Mg4NbVAs6 (Cm)

Mg4NbVAs6 was modelled from Mg2PN3 (Cmc21) by replacing N by As, then replacing 50% of the P by V in an ordered pattern, then replacing P by Nb.

Method
The geometry is from r2SCAN (our DFT code, 500 eV cutoff) under symmetry constraints. Values from PBEsol (our DFT code) follow a separate relaxation.

Computing times, on virtual CPUs of a shared AMD EPYC server
Method | k-points | One run
r2SCAN (our DFT code) | 5×5×4 | 3 min on 1 CPU
PBEsol (our DFT code) | 5×5×4 | 98 s on 1 CPU
OFR2 (VASP) | 5×5×4 | not given
HSE06 (VASP) | 3×3×2 | not given
One run is the wall time to compute the 12-atom cell from scratch, at fixed geometry with those k-points, plus any analysis of its bands, orbitals and charges, which differs between methods.

An atom moved by 1.0 Å as the cell relaxed, so its bonds may not be those that it was built with. The cell's proportions changed by 49% as it relaxed.

Properties
Property | r2SCAN | PBEsol
Formation energy (eV/atom) | −0.421 | −0.264
Volume per atom (Å³) | 23.38 | 22.56
Bulk modulus (GPa) | n/a | 54
Shear modulus (GPa) | n/a | 12
Debye temperature from elasticity (K) | n/a | 198
Highest TO phonon at Γ (cm⁻¹) | 304 | 313

It has no band gap in r2SCAN. Local-orbital PBEsol in the program CP2K has no result, as it failed a test of convergence. mBJ in the program VASP has no result, as it failed a test of convergence.

Stability
At 0 K, r2SCAN finds no imaginary vibration at the zone centre.

Structure
Monoclinic, Cm (No. 8), with a = 7.684 Å, b = 13.529 Å, c = 5.397 Å, β = 90.1°
As 2a (0.329, 0, 0.019), 2a (0.654, 0, 0.502), 4b (0.195, 0.1499, 0.558), 4b (0.312, 0.3432, 0.053)
Mg 4b (0.154, 0.1703, 0.062), 4b (0.348, 0.3290, 0.556)
V 2a (0.344, 0, 0.462)
Nb 2a (0.652, 0, 0.972)

Mg has 5 As at 2.63 to 2.77 Å; Nb has 5 As at 2.49 to 2.86 Å; V has 4 As at 2.39 Å.